Relaxed structures: Ga3P2Sb

The amount of Zn in Ga3P2Sb was varied, by putting it in place of one Ga atom (next to 4 P) in cells of 24 and 12 atoms. In each cell the atoms and the lattice relaxed.

Zn substituting for Ga (next to 4 P) in Ga3P2Sb (P3m1), 8.33% Zn, relaxed in PBEsol (VASP):
{"group": "P3m1", "cell": {"a": 7.921, "c": 9.945}, "sites": [["Ga", "1b", "1/3", "2/3", 0.3587], ["Ga", "1c", "2/3", "1/3", 0.9699], ["Ga", "3d", 0.0052, 0.5026, 0.6686], ["Ga", "3d", 0.1679, 0.3359, 0.9697], ["Ga", "3d", 0.3299, 0.165, 0.3559], ["P", "1a", 0, 0, 0.4295], ["P", "1c", "2/3", "1/3", 0.7367], ["P", "3d", 0.1653, 0.3305, 0.7377], ["P", "3d", 0.5005, 0.0009, 0.4289], ["Sb", "1b", "1/3", "2/3", 0.0921], ["Sb", "3d", 0.3333, 0.1666, 0.0879], ["Zn", "1a", 0, 0, 0.6667]]}

Zn substituting for Ga (next to 4 P) in Ga3P2Sb (P3m1), 16.7% Zn, relaxed in PBEsol (VASP):
12
Lattice="3.9416 0 0 -1.9708 3.4135 0 0 0 20.0327" pbc="T T T"
Sb 0 2.276 0.923
Ga 0 2.276 3.646
P 1.971 1.138 4.328
Zn 1.971 1.138 6.723
P 0 0 7.375
Ga 0 0 9.634
Sb 0 2.276 10.905
Ga 0 2.276 13.548
P 1.971 1.138 14.299
Ga 1.971 1.138 16.663
P 0 0 17.412
Ga 0 0 19.749
